Orthorhombic KBiCrO3 from first principles

KBiCrO3 was modelled from KScCuO3 (Imm2; itself made from Sr2CuO3 by substitution) by replacing Sc by Y, then replacing Cu by Pd, then replacing Pd by Cr, then replacing Y by Bi.

How was it computed?
We optimised the atoms and lattice with plane-wave PBEsol, keeping the symmetry. We then ran the hybrid HSE06 and r2SCAN on the result. For comparison we relaxed it with the machine-learned potential MACE-MPA-0.

Computing times, on virtual CPUs of a shared Intel Xeon (Granite Rapids) server
Method | k-points | One run
PBEsol | 11×11×11 | 61 s on 8 CPUs
r2SCAN | 11×11×11 | 3.5 min on 2 CPUs
HSE06 | 6×6×6 | 5.9 min on 2 CPUs
MACE-MPA-0 | n/a | under 1 s on 1 CPU
One run is the wall time to compute the 6-atom cell from scratch, at fixed geometry with those k-points, plus any analysis of its bands, orbitals and charges, which differs between methods.

A machine-learned potential finds that this structure, once disturbed, distorts and gains at least 74 meV per atom. The density of states is a broadened average over interpolated bands, and can be 20% or more from the value at the Fermi level itself. Bulk KBiCrO3 was computed with parallel spins. At its relaxed geometry under PBEsol, the lower of two antiparallel starts ends within 15 meV per magnetic atom, so the true order is left open.

Where are the atoms?
data_KBiCrO3
_symmetry_space_group_name_H-M 'Imm2'
_symmetry_Int_Tables_number 44
_cell_length_a 3.688
_cell_length_b 3.848
_cell_length_c 12.399
_cell_angle_alpha 90
_cell_angle_beta 90
_cell_angle_gamma 90
loop_
_atom_site_label
_atom_site_fract_x
_atom_site_fract_y
_atom_site_fract_z
O1 0 0 0.0016
O2 0.5 0 0.1523
O3 0 0.5 0.3349
K1 0.5 0 0.354
Bi1 0 0.5 0.1616
Cr1 0 0.5 0.4957

What is known of its stability?
At 0 K, MACE-MPA-0 finds it unstable, with imaginary vibration at the zone centre (down to 206i cm⁻¹).

What does the calculation predict?
Formation energy (eV/atom): PBEsol gives −1.263
Spin moment per atom (μB): PBEsol gives 0.48, HSE06 gives 0.58, r2SCAN gives 0.57
Volume per atom (Å³): PBEsol gives 14.66, MACE-MPA-0 gives 15.51
Density of states at E_F (states/eV per atom): PBEsol gives 0.26, r2SCAN gives 0.27

It has no band gap in PBEsol.